Crystal record: Lu3Gd2Tl3 (P63/mcm)

The starting structure is that of Lu5Tl3 (Cmcm), with the Lu on one of its sites replaced by Gd.

Method
VASP relaxed the atoms and the lattice in PBE+U, with PBE PAW potentials (Gd, Lu_3, Tl_d), a 520 eV cutoff, Gaussian smearing of 0.1 eV, U = 6 eV on Gd f and 4×4×4 k-points along the computed cell's own vectors. The spins are collinear and spin–orbit coupling is left out, so no moment has an orbital part. An atom's moment is the part within a sphere round it, so the atoms' moments needn't add up to the cell's. In a test, a search of spin orders like the one below ended with antiparallel spins for three in four known antiferromagnets, and with parallel ones for seven in eight ferromagnets.

Computing times, on virtual CPUs of a shared Intel Xeon server
Method | k-points | Work | Runs | Total CPU time
PBE+U (VASP) | 4×4×4 | 1 cell of 16 atoms, relaxed | 9 | 39 h
A total includes any relaxation, mostly from another method's geometry, and further runs for band edges, spin states, other properties or references, whose cells and meshes can differ.

The PBE+U formation energy is against the pure elements, each relaxed by the same method, and has no fitted corrections. In a test on known compounds, such values lay typically 0.05 eV per atom from measured enthalpies, and over 0.18 in one case of ten. It doesn't show whether the crystal is stable against other compounds.

Structure
The crystal is hexagonal (P63/mcm). Its 16-atom cell in fractional coordinates:
a, b, c = 8.998, 8.998, 6.582 Å; α, β, γ = 90°, 90°, 60°
Gd 0.6667 0.6667 0
Gd 0.3333 0.3333 0
Gd 0.3333 0.3333 0.5
Gd 0.6667 0.6667 0.5
Lu 0.2337 0.7663 0.75
Lu 0 0.2337 0.75
Lu 0.7663 0 0.75
Lu 0.7663 0.2337 0.25
Lu 0 0.7663 0.25
Lu 0.2337 0 0.25
Tl 0.6046 0.3954 0.75
Tl 0 0.6046 0.75
Tl 0.3954 0 0.75
Tl 0.3954 0.6046 0.25
Tl 0 0.3954 0.25
Tl 0.6046 0 0.25

Spin moments in μB, in the same order of atoms:
PBE+U: 7.02 −7.02 −7.02 7.02 0.00 0.00 0.00 0.00 0.00 0.00 0.00 0.00 0.00 0.00 0.00 0.00

Results
Net spin moment of the 16-atom cell: PBE+U gives 0.00 μB
Formation energy: PBE+U gives −0.242 eV/atom
Volume: PBE+U gives 28.85 Å³ per atom

In PBE+U the state given has antiparallel spins that cancel, and no gap or one of under 0.1 eV. Its spins started with sizes of 7 μB on Gd. The crystal was first relaxed from a start with parallel spins, and two other patterns of signs were then tried at that geometry. The lower lay 12 meV per atom of Gd below the first state, so it was relaxed in its turn and is the one given. The first had parallel spins, with a net moment of 29.97 μB for this cell. An order that wasn't tried may lie lower. The relaxation kept the symmetry of the atoms and their starting spins. Any distortions of under 0.02 Å were then averaged out. The crystal started in the space group Cmcm and ended in P63/mcm. That change may belong to this one state at 0 K, and need not be seen in a sample.